BaZn3Si (I4mm)

This crystal was derived from BaGa3Si (I4mm) by replacing Ga by Zn.

How was it computed?
We optimised the atoms and lattice with plane-wave r2SCAN in our DFT code, keeping the symmetry. For comparison we relaxed it with PBEsol (our DFT code).

Computing times, on virtual CPUs of a shared AMD EPYC server
Method | k-points | One run
r2SCAN (our DFT code) | 9×9×9 | 58 s on 1 CPU
PBEsol (our DFT code) | 9×9×9 | 40 s on 1 CPU
SCAN (VASP) | 9×9×9 | not given
MS0 (VASP) | 9×9×9 | not given
HSE06 (our DFT code) | 7×7×7 | 63 s on 4 CPUs
One run is the wall time to compute the 5-atom cell from scratch, at fixed geometry with those k-points, plus any analysis of its bands, orbitals and charges, which differs between methods.

The plasma energy is the unscreened one, from the bands' slopes on the Fermi surface, which was sampled on a fine grid of its own, and not on the k-mesh. It is not the plasmon's energy, which is shifted by transitions between bands. Among metals that have been measured, Drude fits to optical data mostly come within 10% of such values for simple and noble metals. They are up to about 40% lower for transition metals and their compounds, and lower still for strongly correlated ones. The mean over directions is a root mean square. The resistivity is only the part that phonons cause in a perfect, ordered crystal, by the Boltzmann equation with harmonic phonons and no thermal expansion. In tests, half of 74 compounds measured 1.1 to 2 times r2SCAN's value, or 1.2 to 2.1 times PBEsol's, in part from their defects. A quarter measured more, carbides often several times as much, and a few about a third less than was computed. The mean over directions is the inverse of the mean conductivity, and is near a polycrystal's value.

Where are the atoms?
data_BaZn3Si
_symmetry_space_group_name_H-M 'I4mm'
_symmetry_Int_Tables_number 107
_cell_length_a 4.396
_cell_length_b 4.396
_cell_length_c 10.873
_cell_angle_alpha 90
_cell_angle_beta 90
_cell_angle_gamma 90
loop_
_atom_site_label
_atom_site_fract_x
_atom_site_fract_y
_atom_site_fract_z
Si1 0 0 0.3784
Zn1 0 0 0.6202
Zn2 0 0.5 0.2534
Ba1 0 0 0.0009

What does the calculation predict?
Property | Method and value
Formation energy (eV/atom) | r2SCAN gives −0.284, PBEsol gives −0.272
Volume per atom (Å³) | r2SCAN gives 21.01, PBEsol gives 20.27
Resistivity from phonons at 300 K (mean over directions), in μΩ cm | r2SCAN gives 27.5, PBEsol gives 24.5
Drude plasma energy (mean over directions), in eV | r2SCAN gives 5.03, PBEsol gives 5.00

It has no band gap in r2SCAN. It has none in HSE06 either.

What is known of its stability?
At 0 K, r2SCAN finds no imaginary vibration in a supercell of 135 atoms.